KAuF6 (R-3)

This crystal was derived from RbAuF6 (R-3) by replacing Rb by K.

The geometry is from r2SCAN (our DFT code, 500 eV cutoff) under symmetry constraints. Single-point runs followed with the hybrid HSE06 (our DFT code). Values from PBEsol (our DFT code) follow a separate relaxation.

Computing times, on virtual CPUs of a shared AMD EPYC server
Method | k-points | One run
r2SCAN (our DFT code) | 5×5×5 | 17 s on 1 CPU
PBEsol (our DFT code) | 5×5×5 | 16 s on 1 CPU
r2SCAN+D3(BJ)-ATM (our DFT code) | 5×5×5 | 10 s on 1 CPU
RS-DDH (VASP) | 3×3×3 | not given
HSE06 (our DFT code) | 3×3×3 | 23 s on 1 CPU
HSE06+BSE (VASP) | 6×6×6 | not given
One run is the wall time to compute the 8-atom cell from scratch, at fixed geometry with those k-points, plus any analysis of its bands, orbitals and charges, which differs between methods. One run of RS-DDH (VASP) leaves out the run for its permittivity. The time of a method with +BSE in its name includes its semilocal bands and screening, but not the run whose gap it borrows.

The crystal is trigonal (R-3). Its primitive cell in POSCAR format:
KAuF6
1.0
3.7307 2.1539 2.4228
-3.7307 2.1539 2.4228
0 -4.3079 2.4228
F K Au
6 1 1
Direct
0.2816 0.5693 0.174
0.7184 0.4307 0.826
0.5693 0.174 0.2816
0.4307 0.826 0.7184
0.174 0.2816 0.5693
0.826 0.7184 0.4307
0 0 0
0.5 0.5 0.5

Method | Band gap (eV) | Formation energy (eV/atom) | Volume per atom (Å³) | Mean static permittivity
r2SCAN | 2.79 | −1.697 | 14.60 | 5.1
HSE06 | 4.43 | n/a | n/a | n/a
PBEsol | 2.31 | −1.549 | 15.26 | 6.9

In r2SCAN the gap is nearly direct; the valence edge is mainly F p and Au d; the conduction edge is mainly F p and Au d. The hybrid RS-DDH in the program VASP disagrees on the band gap, giving 6.53 eV. Excitons were added by the Bethe-Salpeter equation (HSE06+BSE, in VASP), on r2SCAN bands moved rigidly to the gap of HSE06. In tests, such excitons' binding energies lay 10 to 90% above those of published calculations. The ions are held still. In a polar crystal their screening weakens the real binding, at times severalfold if it is well under 1 eV. HSE06's gap is often 1 to 3 eV too narrow in a wide-gap crystal, and about 1 eV in a thin film, which puts the excitons too low by as much, and an index up to 15% too high. In HSE06+BSE, the lowest direct exciton's binding energy is 4.15 eV and the lowest bright exciton's energy is 3.18 eV. The binding energy counts from the smallest direct gap, and that exciton is dark or weak.

The measured lattice constant a is 7.496 Å at 200 K (quoted by Mazej et al., 2007), while r2SCAN gives 7.461 Å. The measured lattice constant c is 7.315 Å at 200 K (quoted by Mazej et al., 2007), while r2SCAN gives 7.269 Å. The measured volume per atom is 14.83 Å³ at 200 K (quoted by Mazej et al., 2007), while r2SCAN gives 14.60 Å³.

At 0 K, r2SCAN finds no imaginary vibration at the zone centre.